ScIn6GaO12 (R3)

ScIn6GaO12 was modelled from In2O3 (R-3c) by replacing 25% of the In by Ga in an ordered pattern, then rearranging the Ga and In atoms into a pattern of space group R32, then replacing 50% of the Ga by Sc in an ordered pattern.

PBEsol: plane-wave DFT (VASP), gave the structure
mBJ: DFT with a model potential (VASP), at the PBEsol geometry
MACE-MPA-0: machine-learned potential, relaxed for itself

Computing times, on virtual CPUs of a shared server
Method | k-points | One run
PBEsol (VASP) | 5×5×5 | 2.9 min on 4 CPUs
mBJ (VASP) | 5×5×5 | 3.3 min on 8 CPUs
MACE-MPA-0 | n/a | under 1 s on 1 CPU
One run is the wall time to compute the 20-atom cell from scratch, at fixed geometry with those k-points, plus any analysis of its bands, orbitals and charges, which differs between methods.

data_ScIn6GaO12
_symmetry_space_group_name_H-M 'R3'
_symmetry_Int_Tables_number 146
_cell_length_a 5.429
_cell_length_b 5.429
_cell_length_c 28.767
_cell_angle_alpha 90
_cell_angle_beta 90
_cell_angle_gamma 120
loop_
_atom_site_label
_atom_site_fract_x
_atom_site_fract_y
_atom_site_fract_z
O1 0.3723 0.0396 0.2092
O2 0.0475 0.3833 0.045
O3 0.3235 0.3602 0.2943
O4 0.296 0.3226 0.1249
Sc1 0 0 0.3249
In1 0 0 0.8202
Ga1 0 0 0.4284
In2 0 0 0.9302
In3 0 0 0.1793
In4 0 0 0.6816
In5 0 0 0.0731
In6 0 0 0.573

Property | Method and value
Band gap (eV) | PBEsol gives 1.69, mBJ gives 3.67
Formation energy (eV/atom) | PBEsol gives −1.925, MACE-MPA-0 gives −1.979
Volume per atom (Å³) | PBEsol gives 12.24, MACE-MPA-0 gives 12.65
Bulk modulus (GPa) | MACE-MPA-0 gives 156
Harmonic-mean electron mass (m_e) | PBEsol gives 0.209

In PBEsol the gap is indirect; the valence edge is mainly O p; the conduction edge is mainly In s and O s.

At 0 K, MACE-MPA-0 finds no imaginary vibration in a supercell of 80 atoms.